Relaxed structures: BaPH

In BaPH, every P atom was replaced by As or Sb. Each began in the structure of BaPH, and the atoms and the lattice relaxed within its symmetry.

BaPH (R3m), relaxed in PBEsol (Quantum ESPRESSO):
{"group": "R3m", "cell": {"a": 4.855, "c": 10.426}, "sites": [["Ba", "3a", 0, 0, 0.0023], ["H", "3a", 0, 0, 0.358], ["P", "3a", 0, 0, 0.4983]]}

BaPH (R3m), relaxed in LDA (GPAW):
{"group": "R3m", "cell": {"a": 4.811, "c": 10.336}, "sites": [["Ba", "3a", 0, 0, 0.0028], ["H", "3a", 0, 0, 0.3572], ["P", "3a", 0, 0, 0.4986]]}

BaPH (R3m), relaxed in r2SCAN-L (VASP):
{"group": "R3m", "cell": {"a": 4.891, "c": 10.615}, "sites": [["Ba", "3a", 0, 0, 0.9999], ["H", "3a", 0, 0, 0.3617], ["P", "3a", 0, 0, 0.497]]}

BaAsH (R3m), relaxed in PBEsol (Quantum ESPRESSO):
{"group": "R3m", "cell": {"a": 4.957, "c": 10.614}, "sites": [["As", "3a", 0, 0, 0.5012], ["Ba", "3a", 0, 0, 0.0045], ["H", "3a", 0, 0, 0.3529]]}

BaAsH (R3m), relaxed in LDA (GPAW):
{"group": "R3m", "cell": {"a": 4.903, "c": 10.518}, "sites": [["As", "3a", 0, 0, 0.5015], ["Ba", "3a", 0, 0, 0.0049], ["H", "3a", 0, 0, 0.3522]]}

BaAsH (R3m), relaxed in r2SCAN-L (VASP):
{"group": "R3m", "cell": {"a": 4.997, "c": 10.829}, "sites": [["As", "3a", 0, 0, 0.4998], ["Ba", "3a", 0, 0, 0.0019], ["H", "3a", 0, 0, 0.3569]]}

BaSbH (R3m), relaxed in PBEsol (Quantum ESPRESSO):
{"group": "R3m", "cell": {"a": 5.193, "c": 11.172}, "sites": [["Ba", "3a", 0, 0, 0.0069], ["H", "3a", 0, 0, 0.3469], ["Sb", "3a", 0, 0, 0.5049]]}

BaSbH (R3m), relaxed in LDA (GPAW):
{"group": "R3m", "cell": {"a": 5.129, "c": 11.077}, "sites": [["Ba", "3a", 0, 0, 0.007], ["H", "3a", 0, 0, 0.3466], ["Sb", "3a", 0, 0, 0.505]]}

BaSbH (R3m), relaxed in r2SCAN-L (VASP):
{"group": "R3m", "cell": {"a": 5.256, "c": 11.408}, "sites": [["Ba", "3a", 0, 0, 0.0045], ["H", "3a", 0, 0, 0.3504], ["Sb", "3a", 0, 0, 0.5036]]}

BaAsH (R3m), held on the lattice of BaPH, relaxed in r2SCAN (VASP):
{"group": "R3m", "cell": {"a": 4.92, "c": 10.655}, "sites": [["As", "3a", 0, 0, 0.5002], ["Ba", "3a", 0, 0, 0.0031], ["H", "3a", 0, 0, 0.3554]]}

BaAsH (R3m), held on the lattice of BaPH, relaxed in PBEsol (Quantum ESPRESSO):
{"group": "R3m", "cell": {"a": 4.855, "c": 10.426}, "sites": [["As", "3a", 0, 0, 0.5019], ["Ba", "3a", 0, 0, 0.0058], ["H", "3a", 0, 0, 0.3508]]}

BaAsH (R3m), held on the lattice of BaPH, relaxed in LDA (GPAW):
{"group": "R3m", "cell": {"a": 4.811, "c": 10.337}, "sites": [["As", "3a", 0, 0, 0.5022], ["Ba", "3a", 0, 0, 0.0061], ["H", "3a", 0, 0, 0.3502]]}

BaAsH (R3m), held on the lattice of BaPH, relaxed in r2SCAN-L (VASP):
{"group": "R3m", "cell": {"a": 4.891, "c": 10.616}, "sites": [["As", "3a", 0, 0, 0.5005], ["Ba", "3a", 0, 0, 0.0034], ["H", "3a", 0, 0, 0.3547]]}
